Relaxed structures: HgSb4

Films of HgSb4 with (001) faces were cut to different thicknesses. Each has the bulk's composition, and bare surfaces. The in-plane lattice was held at the bulk's, and all atoms relaxed.

The (001) surface of HgSb4 (P21/c), 9.5 Å film, relaxed in PBE (VASP):
10
Lattice="5.5193 0 0 0 6.5541 0 0 0 22.0545" pbc="T T F"
Sb 4.738 1.28 7.492
Sb 2.437 2.983 7.491
Hg 3.588 5.408 8.372
Sb 0.827 2.135 9.768
Sb 4.967 4.549 11.027
Sb 2.208 6.28 11.028
Sb 3.587 2.14 12.286
Hg 0.828 5.42 13.683
Sb 5.197 1.291 14.563
Sb 1.978 2.994 14.562

The (001) surface of HgSb4 (P21/c), 14.3 Å film, relaxed in PBE (VASP):
15
Lattice="5.5193 0 0 0 6.5541 0 0 0 26.8258" pbc="T T F"
Sb 2.408 3.362 7.394
Sb 4.556 1.536 7.472
Hg 3.173 5.829 8.57
Sb 0.71 2.45 9.638
Sb 1.612 0.024 10.904
Sb 4.175 3.842 11.228
Sb 3.728 1.239 12.464
Hg 0 5.034 13.413
Sb 1.791 2.276 14.361
Sb 1.345 6.227 15.598
Sb 3.907 3.491 15.922
Sb 4.809 1.065 17.188
Hg 2.347 4.24 18.255
Sb 3.112 0.153 19.432
Sb 0.963 1.979 19.354

The (001) surface of HgSb4 (P21/c), 19.1 Å film, relaxed in PBE (VASP):
20
Lattice="5.5193 0 0 0 6.5541 0 0 0 31.5972" pbc="T T F"
Sb 4.648 1.56 7.405
Sb 2.535 3.424 7.387
Hg 3.292 5.883 8.569
Sb 0.807 2.46 9.57
Sb 1.711 0.078 10.864
Sb 4.331 3.822 11.216
Sb 3.83 1.244 12.469
Hg 0.189 5.044 13.361
Sb 1.981 2.281 14.451
Sb 1.512 6.194 15.557
Sb 4.272 3.115 16.04
Sb 4.741 0.474 17.147
Hg 2.949 4.265 18.236
Sb 1.071 1.511 19.129
Sb 1.572 5.487 20.381
Sb 4.47 2.677 20.733
Sb 3.567 0.295 22.027
Hg 0.532 3.426 23.028
Sb 1.888 1.195 24.192
Sb 5.294 5.885 24.21
